Crystal record: AgGaMnO4 (Cmcm)

The starting structure is that of CuMnVO4 (Cmcm), with V replaced by Ga, and Cu replaced by Ag.

Method
VASP relaxed the atoms and the lattice in PBE+U, with PBE PAW potentials (O, Mn_pv, Ga_d, Ag), a 520 eV cutoff, Gaussian smearing of 0.05 eV, U = 3.9 eV on Mn d and 5×5×3 k-points along the computed cell's own vectors. r2SCAN was run once at that geometry, with no U, from the same starting spins. The spins are collinear and spin–orbit coupling is left out, so no moment has an orbital part. An atom's moment is the part within a sphere round it, so the atoms' moments needn't add up to the cell's. In a test, such moments on V to Ni lay typically 0.2 to 0.4 μB from measured ordered moments. In a test, a search of spin orders like the one below ended with antiparallel spins for three in four known antiferromagnets, and with parallel ones for seven in eight ferromagnets.

Computing times, on virtual CPUs of a shared server
Method | k-points | Work | Runs | Total CPU time
PBE+U (VASP) | 5×5×3 | 1 cell of 14 atoms, relaxed | 7 | 4 h
r2SCAN (VASP) | 5×5×3 | 1 cell of 14 atoms, fixed geometry | 1 | 18 min
A total includes any relaxation, mostly from another method's geometry, and further runs for band edges, spin states, other properties or references, whose cells and meshes can differ.

A machine-learned potential finds that the relaxed structure, once disturbed, distorts and gains about 24 meV per atom or more. In a metal, r2SCAN tends to overstate moments. The PBE+U formation energy is against the pure elements, each relaxed by the same method but with no U on Mn. It includes the fitted corrections of Wang et al. (2021) that the Materials Project uses: −0.687 eV for each O and −1.668 eV for each Mn. In a test on known compounds, such values lay typically 0.05 eV per atom from measured enthalpies, and over 0.18 in one case of ten. It doesn't show whether the crystal is stable against other compounds.

Structure
The crystal is orthorhombic (Cmcm). Its 14-atom cell in JSON:
{"lattice_angstrom": [[2.8737, -4.3101, 0.0], [2.8737, 4.3101, 0.0], [0.0, 0.0, 6.8792]], "species": ["O", "O", "O", "O", "O", "O", "O", "O", "Mn", "Mn", "Ga", "Ga", "Ag", "Ag"], "fractional": [[0.7823, 0.2177, 0.4619], [0.2177, 0.7823, 0.9619], [0.2177, 0.7823, 0.5381], [0.7823, 0.2177, 0.0381], [0.7845, 0.743, 0.25], [0.2155, 0.257, 0.75], [0.257, 0.2155, 0.25], [0.743, 0.7845, 0.75], [0.0, 0.0, 0.0], [0.0, 0.0, 0.5], [0.6523, 0.3477, 0.25], [0.3477, 0.6523, 0.75], [0.2944, 0.7056, 0.25], [0.7056, 0.2944, 0.75]]}

Spin moments in μB, in the same order of atoms:
PBE+U: −0.09 −0.09 −0.09 −0.09 −0.15 −0.15 −0.15 −0.15 3.86 3.86 0.01 0.01 −0.26 −0.26
r2SCAN: −0.07 −0.07 −0.07 −0.07 −0.14 −0.14 −0.14 −0.14 3.61 3.61 0.02 0.02 −0.30 −0.30

Results
Net spin moment of the 14-atom cell: PBE+U gives 6.39 μB, r2SCAN gives 6.00 μB
Formation energy: PBE+U gives −1.490 eV/atom
Volume: PBE+U gives 12.17 Å³ per atom

In PBE+U the state given has parallel spins, and no gap or one of under 0.1 eV. Its spins started with sizes of 5 μB on Mn. The crystal was first relaxed from a start with parallel spins, and two other patterns of signs were then tried at that geometry. The first state is the one given. The nearest other had antiparallel spins that cancel, and lay 17 meV per atom of Mn above it. An order that wasn't tried may lie lower. The relaxation kept the symmetry of the atoms and their starting spins. Any distortions of under 0.02 Å were then averaged out.